Relaxed structures: UPtIn

Biaxial strain was applied to UPtIn in the (10-10) plane. Positive strain is tensile. Indices refer to the conventional cell of the ordered crystal (P-62m). The atoms and the rest of the lattice relaxed, so that the only stress is the imposed one.

UPtIn (P-62m), spin-polarized, relaxed in LDA:
{"group": "P-62m", "cell": {"a": 7.201, "c": 4.093}, "sites": [["In", "3f", 0, 0.7507, 0], ["Pt", "1b", 0, 0, 0.5], ["Pt", "2c", "1/3", "2/3", 0], ["U", "3g", 0, 0.4181, 0.5]]}

UPtIn (P-62m), +1.5% biaxial strain in the (10-10) plane, spin-polarized, relaxed in PBEsol:
{"group": "Amm2", "cell": {"a": 4.19, "b": 12.353, "c": 7.368}, "sites": [["In", "2a", 0, 0, 0.2489], ["In", "4d", 0, 0.1236, 0.8749], ["Pt", "2b", 0.5, 0, 0.0028], ["Pt", "4d", 0, 0.1664, 0.5023], ["U", "2b", 0.5, 0, 0.5804], ["U", "4e", 0.5, 0.2106, 0.2068]]}

UPtIn (P-62m), +3% biaxial strain in the (10-10) plane, spin-polarized, relaxed in PBEsol:
{"group": "Amm2", "cell": {"a": 4.252, "b": 12.134, "c": 7.477}, "sites": [["In", "2a", 0, 0, 0.2487], ["In", "4d", 0, 0.1233, 0.8748], ["Pt", "2b", 0.5, 0, 0.0047], ["Pt", "4d", 0, 0.1656, 0.5056], ["U", "2b", 0.5, 0, 0.5802], ["U", "4e", 0.5, 0.2123, 0.2028]]}

UPtIn (P-62m), +4.5% biaxial strain in the (10-10) plane, spin-polarized, relaxed in PBEsol:
{"group": "Amm2", "cell": {"a": 4.314, "b": 11.912, "c": 7.586}, "sites": [["In", "2a", 0, 0, 0.248], ["In", "4d", 0, 0.1239, 0.8754], ["Pt", "2b", 0.5, 0, 0.0051], ["Pt", "4d", 0, 0.1637, 0.5102], ["U", "2b", 0.5, 0, 0.5808], ["U", "4e", 0.5, 0.2144, 0.1974]]}

UPtIn (P-62m), +4.5% biaxial strain in the (10-10) plane, spin-polarized, relaxed in LDA:
{"group": "Amm2", "cell": {"a": 4.278, "b": 11.791, "c": 7.524}, "sites": [["In", "2a", 0, 0, 0.2481], ["In", "4d", 0, 0.1239, 0.8752], ["Pt", "2b", 0.5, 0, 0.0047], ["Pt", "4d", 0, 0.1636, 0.5099], ["U", "2b", 0.5, 0, 0.5818], ["U", "4e", 0.5, 0.2145, 0.1975]]}

UPtIn (P-62m), +4.5% biaxial strain in the (10-10) plane, other dimensions held, spin-polarized, relaxed in PBEsol:
{"group": "Amm2", "cell": {"a": 4.314, "b": 12.573, "c": 7.586}, "sites": [["In", "2a", 0, 0, 0.2501], ["In", "4d", 0, 0.124, 0.8753], ["Pt", "2b", 0.5, 0, 0.0039], ["Pt", "4d", 0, 0.166, 0.505], ["U", "2b", 0.5, 0, 0.5828], ["U", "4e", 0.5, 0.2111, 0.2014]]}
